Relaxed structures: GaS

In GaS, every S atom was replaced by Se or Te. Each began in the structure of GaS, and the atoms and the lattice relaxed within its symmetry.

GaS (R-3m), relaxed in r2SCAN+D3(BJ) (our DFT code):
{"group": "R-3m", "cell": {"a": 3.587, "c": 23.242}, "sites": [["Ga", "6c", 0, 0, 0.0523], ["S", "6c", 0, 0, 0.2352]]}

GaS (R-3m), relaxed in r2SCAN+D3(BJ)-ATM (our DFT code):
{"group": "R-3m", "cell": {"a": 3.591, "c": 23.374}, "sites": [["Ga", "6c", 0, 0, 0.052], ["S", "6c", 0, 0, 0.2358]]}

GaS (R-3m), relaxed in HSE06+D3(BJ) (our DFT code):
{"group": "R-3m", "cell": {"a": 3.566, "c": 22.78}, "sites": [["Ga", "6c", 0, 0, 0.0534], ["S", "6c", 0, 0, 0.2331]]}

GaSe (R-3m), relaxed in rVV10 (our DFT code):
{"group": "R-3m", "cell": {"a": 3.857, "c": 23.998}, "sites": [["Ga", "6c", 0, 0, 0.0515], ["Se", "6c", 0, 0, 0.2331]]}

GaSe (R-3m), relaxed in r2SCAN+D3(BJ)-ATM (our DFT code):
{"group": "R-3m", "cell": {"a": 3.769, "c": 24.185}, "sites": [["Ga", "6c", 0, 0, 0.0501], ["Se", "6c", 0, 0, 0.2357]]}

GaTe (R-3m), relaxed in rVV10 (our DFT code):
{"group": "R-3m", "cell": {"a": 4.181, "c": 25.121}, "sites": [["Ga", "6c", 0, 0, 0.0491], ["Te", "6c", 0, 0, 0.2338]]}

GaTe (R-3m), relaxed in r2SCAN+D3(BJ)-ATM (our DFT code):
{"group": "R-3m", "cell": {"a": 4.089, "c": 25.414}, "sites": [["Ga", "6c", 0, 0, 0.0476], ["Te", "6c", 0, 0, 0.2368]]}

GaSe (R-3m), held on the lattice of GaS, relaxed in r2SCAN+D3(BJ) (our DFT code):
{"group": "R-3m", "cell": {"a": 3.587, "c": 23.241}, "sites": [["Ga", "6c", 0, 0, 0.0514], ["Se", "6c", 0, 0, 0.2298]]}

GaSe (R-3m), held on the lattice of GaS, relaxed in rVV10 (our DFT code):
{"group": "R-3m", "cell": {"a": 3.661, "c": 23.221}, "sites": [["Ga", "6c", 0, 0, 0.0521], ["Se", "6c", 0, 0, 0.2281]]}

GaSe (R-3m), held on the lattice of GaS, relaxed in r2SCAN+D3(BJ)-ATM (our DFT code):
{"group": "R-3m", "cell": {"a": 3.591, "c": 23.372}, "sites": [["Ga", "6c", 0, 0, 0.0512], ["Se", "6c", 0, 0, 0.2303]]}

GaSe (R-3m), held on the lattice of GaS, relaxed in HSE06+D3(BJ) (our DFT code):
{"group": "R-3m", "cell": {"a": 3.566, "c": 22.772}, "sites": [["Ga", "6c", 0, 0, 0.0523], ["Se", "6c", 0, 0, 0.2278]]}

GaSe (R-3m), held on the lattice of GaS, relaxed in LDA (CP2K):
{"group": "R-3m", "cell": {"a": 3.55, "c": 22.714}, "sites": [["Ga", "6c", 0, 0, 0.052], ["Se", "6c", 0, 0, 0.2274]]}
